Tetragonal Cs2SnClI5 from first principles

The starting structure is that of Cs2SnI6 (Fm-3m), with 1/6 of the I replaced by Cl in one ordered arrangement.

How was it computed?
PBE: plane-wave DFT (VASP), gave the structure
r2SCANh: hybrid DFT (VASP), at the PBE geometry
PET-OMat-S: machine-learned potential, relaxed for itself

Computing times, on virtual CPUs of a shared server
Method | k-points | One run
PBE (VASP) | 4×4×4 | not given
r2SCAN+D3(BJ) (GPAW) | 4×4×4 | 9.9 min on 2 CPUs
r2SCANh (VASP) | 2×2×2 | not given
PET-OMat-S | n/a | under 1 s on 1 CPU
One run is the wall time to compute the 9-atom cell from scratch, at fixed geometry with those k-points, plus any analysis of its bands, orbitals and charges, which differs between methods.

Spin-orbit coupling is left out of the properties listed below, though the crystal holds I. The formation energy's elemental references include the I2 molecule.

What does the calculation predict?
Property | PBE | r2SCANh | PET-OMat-S
Band gap (eV) | 0.43 | 1.21 | n/a
Formation energy (eV/atom) | −1.127 | n/a | −1.161
Volume per atom (Å³) | 46.92 | n/a | 47.27
Harmonic-mean electron mass (m_e) | 0.294 | n/a | n/a
Highest TO phonon at Γ (cm⁻¹) | 248 | n/a | 246

In PBE the gap is direct; the valence edge is mainly I p; the conduction edge is mainly I p and Sn s. RevPBE in the program GPAW disagrees on the harmonic-mean electron mass, giving 0.502 m_e. Local-orbital PW91 in the program SIESTA disagrees on the band gap, giving 0.00 eV.

What is known of its stability?
At 0 K, PBE finds a vibration that is very soft or unstable.

Where are the atoms?
The crystal is tetragonal (I4mm). Its primitive cell in fractional coordinates:
a, b, c = 8.407, 8.407, 8.407 Å; α, β, γ = 119.66°, 119.66°, 90.59°
Cl 0.2156 0.2156 0
Sn 0.0046 0.0046 0
I 0.7615 0.7615 0.5141
I 0.2474 0.7615 0
I 0.7615 0.2474 0
I 0.2474 0.2474 0.4859
I 0.7578 0.7578 0
Cs 0.7521 0.2521 0.5
Cs 0.2521 0.7521 0.5